YAsO2S (P3m1)

This crystal was derived from YBiO2S (P3m1) by replacing Bi by As.

Method
The geometry is from HSE06 (VASP, 520 eV cutoff) under symmetry constraints. Values from r2SCAN (VASP) and the machine-learned potential MACE-MPA-0+D3(BJ) follow a separate relaxation.

Computing times, on virtual CPUs of a shared Intel Xeon server
Method | k-points | One run
HSE06 (VASP) | 5×5×3 | not given
r2SCAN (VASP) | 8×8×4 | not given
r2SCAN+rVV10 (VASP) | 8×8×4 | not given
TASK (GPAW) | 8×8×4 | 1.8 min on 2 CPUs
RS-DDH (VASP) | 4×4×2 | not given
HSE06+BSE (VASP) | 10×10×5 | not given
MACE-MPA-0+D3(BJ) | n/a | under 1 s on 1 CPU
One run is the wall time to compute the 5-atom cell from scratch, at fixed geometry with those k-points, plus any analysis of its bands, orbitals and charges, which differs between methods. One run of RS-DDH (VASP) leaves out the run for its permittivity. Semilocal runs correct the energies, forces and stresses of HSE06 (VASP) for a coarse k-mesh, and a single run's time leaves them out. The time of a method with +BSE in its name includes its semilocal bands and screening, but not the run whose gap it borrows.

A machine-learned potential finds that this structure, once disturbed, distorts and gains at least 114 meV per atom. The formation energy's elemental references include the S8 molecule. The HSE06 k-mesh is coarse, which can put its gap about 0.05 eV off.

Structure
data_YAsO2S
_symmetry_space_group_name_H-M 'P3m1'
_symmetry_Int_Tables_number 156
_cell_length_a 3.746
_cell_length_b 3.746
_cell_length_c 6.396
_cell_angle_alpha 90
_cell_angle_beta 90
_cell_angle_gamma 120
loop_
_atom_site_label
_atom_site_fract_x
_atom_site_fract_y
_atom_site_fract_z
O1 0 0 0.3489
O2 0.3333 0.6667 0.1201
S1 0.6667 0.3333 0.7314
Y1 0 0 0.9876
As1 0.3333 0.6667 0.4085

Y has 4 O at 2.31 to 2.32 and 3 S at 2.71 Å; As has 4 O at 1.85 to 2.20 Å.

Properties
Property | HSE06 | r2SCAN | MACE-MPA-0+D3(BJ)
Band gap (eV) | 3.10 | 2.47 | n/a
Formation energy (eV/atom) | −1.851 | −1.970 | −1.968
Volume per atom (Å³) | 15.54 | 15.76 | 15.16
Harmonic-mean electron mass (m_e) | n/a | 0.619 | n/a
Highest TO phonon at Γ (cm⁻¹) | n/a | n/a | 485

In HSE06 the gap is indirect. Excitons were added by the Bethe-Salpeter equation (HSE06+BSE, in VASP), on r2SCAN bands moved rigidly to the gap of HSE06. The equation's k-mesh and limited bands can put its refractive index 5% off, or 10% near the absorption edge. HSE06's gap is often 1 to 3 eV too narrow in a wide-gap crystal, and about 1 eV in a thin film, which puts the excitons too low by as much, and an index up to 15% too high. In HSE06+BSE, the mean refractive index at 589 nm is 2.98.

Stability
At 0 K, PBEsol in the program VASP finds it unstable, with imaginary vibration at the zone centre (down to 121i cm⁻¹).